Relaxed structures: AuCuSn2

In AuCuSn2, every Au atom was replaced by Ni, Ag or In. Each began in the structure of AuCuSn2, and the atoms and the lattice relaxed within its symmetry.

InCuSn2 (Pmma), held on the lattice of AuCuSn2, relaxed in PBEsol (GPAW):
{"group": "Pmma", "cell": {"a": 5.355, "b": 4.21, "c": 7.299}, "sites": [["Cu", "2a", 0, 0, 0], ["In", "2d", 0, 0.5, 0.5], ["Sn", "2e", 0.25, 0, 0.7051], ["Sn", "2f", 0.25, 0.5, 0.1278]]}
